Relaxed structures: HfGeO4

One point defect at a time was put into HfGeO4: O vacancy; Ge vacancy; Ge-on-Hf antisite. The perfect cell has 24 atoms. Its lattice was held, and the atoms relaxed.

A neutral Ge-on-Hf antisite in HfGeO4 (I41/a), 24-atom cell, relaxed in PBE (VASP):
24
Lattice="-2.4442 2.4442 5.2963 2.4442 -2.4442 5.2963 4.8885 4.8885 0" pbc="T T T"
Hf 2.444 2.444 0.01
Ge 0 0 0.063
O 1.314 1.514 1.761
O 3.575 3.374 1.761
Ge 0.06 2.437 2.662
Ge 4.828 2.451 2.662
O -0.828 1.081 3.467
O 5.717 3.807 3.467
O 3.95 1.17 3.577
O 0.938 3.719 3.577
O 1.535 1.086 4.473
O 3.354 3.802 4.473
Ge 0 0 4.993
Ge 2.444 2.444 5.347
O -1.021 1.477 6.079
O 5.909 3.412 6.079
O 3.754 1.561 6.194
O 1.134 3.327 6.194
O 1.24 0.918 7.158
O 3.648 3.971 7.158
Hf 0.052 2.369 7.932
Hf 4.837 2.519 7.932
O 0.862 1.299 9.748
O 4.027 3.589 9.748
